Relaxed structures: Al2B5N7

One point defect at a time was put into Al2B5N7: B vacancy (site 1 of 3); B vacancy (site 2 of 3); N vacancy (site 4 of 4). The perfect cell has 42 atoms. Its lattice was held, and the atoms relaxed.

Al2B5N7 (Cm), relaxed in rVV10:
{"group": "Cm", "cell": {"a": 4.455, "b": 18.474, "c": 3.2, "beta": 104.35}, "sites": [["Al", "4b", 0.0614, 0.4219, 0.2644], ["B", "2a", 0.0146, 0, 0.9612], ["B", "4b", 0.48, 0.218, 0.9394], ["B", "4b", 0.494, 0.3536, 0.9281], ["N", "2a", 0.3149, 0, 0.2192], ["N", "4b", 0.3092, 0.2867, 0.9129], ["N", "4b", 0.3217, 0.1527, 0.0004], ["N", "4b", 0.3325, 0.4275, 0.8553]]}

A neutral B vacancy (site 1 of 3) in Al2B5N7 (Cm), 42-atom cell, spin-polarized, relaxed in rVV10:
41
Lattice="-5.5423 0 2.5367 2.2069 0 6.4649 1.1035 9.2371 3.2325" pbc="T T T"
N -1.653 1.325 2.474
N -1.835 3.901 2.656
B -1.018 2.681 2.765
B -1.13 5.191 2.824
B -0.964 0 2.882
N 0.352 5.316 2.912
N 0.357 2.835 3.158
N -4.368 0 3.336
Al -3.303 1.428 3.573
N 0.084 0 3.801
Al -1.217 7.819 3.791
Al 1.136 1.43 4.077
N -2.899 1.598 5.443
B -4.44 4.071 5.588
B -4.397 6.566 5.56
N -2.966 4.057 5.652
N -0.549 7.912 5.707
B -2.187 2.828 5.762
B -2.226 5.294 5.792
N -0.732 5.336 5.889
N -3.006 6.487 5.862
N 1.593 1.324 5.984
B 0.085 6.556 5.998
N -0.812 2.859 6.149
N 1.456 3.921 6.144
B -0.027 4.046 6.057
N 1.461 6.402 6.39
Al -2.2 7.809 6.806
N -1.284 0 7.006
Al -0.114 1.418 7.024
Al 2.24 7.807 7.31
N -1.795 7.639 8.676
B -3.294 2.671 8.792
B -3.337 5.166 8.82
B -3.226 0 8.895
N -1.862 5.18 8.884
B -1.123 3.943 9.024
B -1.083 6.409 8.995
N -1.902 2.75 9.094
N 2.697 7.913 9.216
N 0.291 6.378 9.382

A neutral B vacancy (site 2 of 3) in Al2B5N7 (Cm), 42-atom cell, spin-polarized, relaxed in rVV10:
41
Lattice="-5.5423 0 2.5367 2.2069 0 6.4649 1.1035 9.2371 3.2325" pbc="T T T"
N -1.661 1.472 2.458
N -1.857 4.015 2.686
B -1.036 0.147 2.846
B -1.026 2.802 2.789
B -1.115 5.264 2.803
N 0.397 5.329 2.932
N 0.358 2.871 3.173
N -4.363 0 3.313
Al -3.322 1.447 3.585
Al -1.109 7.786 3.801
Al 1.07 1.415 4.043
N -2.83 1.34 5.489
B -4.394 4.072 5.639
B -4.314 6.541 5.559
N -0.697 8.211 5.617
N -2.873 3.986 5.73
B -2.151 2.699 5.79
N 1.656 1.284 5.931
B -2.077 5.266 5.917
N -2.9 6.436 5.902
N -0.77 2.75 6.083
N 1.504 3.812 6.118
B 0.05 3.923 6.084
N -0.483 5.243 6.131
B 2.073 5.139 6.235
N 1.017 6.158 6.282
Al -2.178 7.824 6.82
Al -0.015 1.404 7.03
N 1.087 9.229 7.023
Al 1.857 7.623 7.297
B -3.227 2.625 8.773
N -1.829 7.863 8.754
N -1.952 5.32 8.913
B -1.131 6.546 9.006
N -1.867 2.816 9.143
B -1.16 4.061 9.061
B -1.094 9.215 9.144
N 2.755 7.865 9.166
N 0.297 6.471 9.275
N 0.012 9.213 9.988
B -2.102 9.2 12.09

A neutral N vacancy (site 4 of 4) in Al2B5N7 (Cm), 42-atom cell, relaxed in rVV10:
41
Lattice="-5.5423 0 2.5367 2.2069 0 6.4649 1.1035 9.2371 3.2325" pbc="T T T"
N -1.693 1.332 2.478
N -1.862 3.936 2.66
B -1.066 2.696 2.792
B -1.14 5.207 2.837
B -1.012 0.004 2.889
N 0.357 5.301 2.919
N 0.309 2.817 3.174
Al -3.341 1.438 3.576
Al -1.124 7.803 3.798
Al 1.096 1.424 4.042
N -2.795 1.34 5.475
B -4.477 4.023 5.604
B -4.38 6.533 5.551
N -2.977 3.93 5.657
N -0.586 7.859 5.707
B -2.18 2.694 5.77
B -2.301 5.187 5.806
B -2.125 0.002 5.888
N 1.617 1.345 5.946
N -2.979 6.4 5.923
B -0.029 4.05 6.047
B 0.075 6.572 6.036
N 1.44 3.96 6.111
N -0.812 2.89 6.166
N 1.403 6.395 6.407
N -3.281 9.228 6.562
N -1.062 0.014 6.789
Al -2.22 7.797 6.829
N 1.139 9.224 7.031
Al -0.025 1.462 7.05
Al 2.206 7.802 7.292
N -1.704 7.896 8.717
B -3.292 2.702 8.767
B -3.344 5.202 8.819
B -3.232 0.002 8.888
N -1.872 5.293 8.873
B -1.142 4.022 9.034
B -1.066 6.536 9
N -1.918 2.822 9.143
N 2.744 7.892 9.179
N 0.302 6.413 9.391
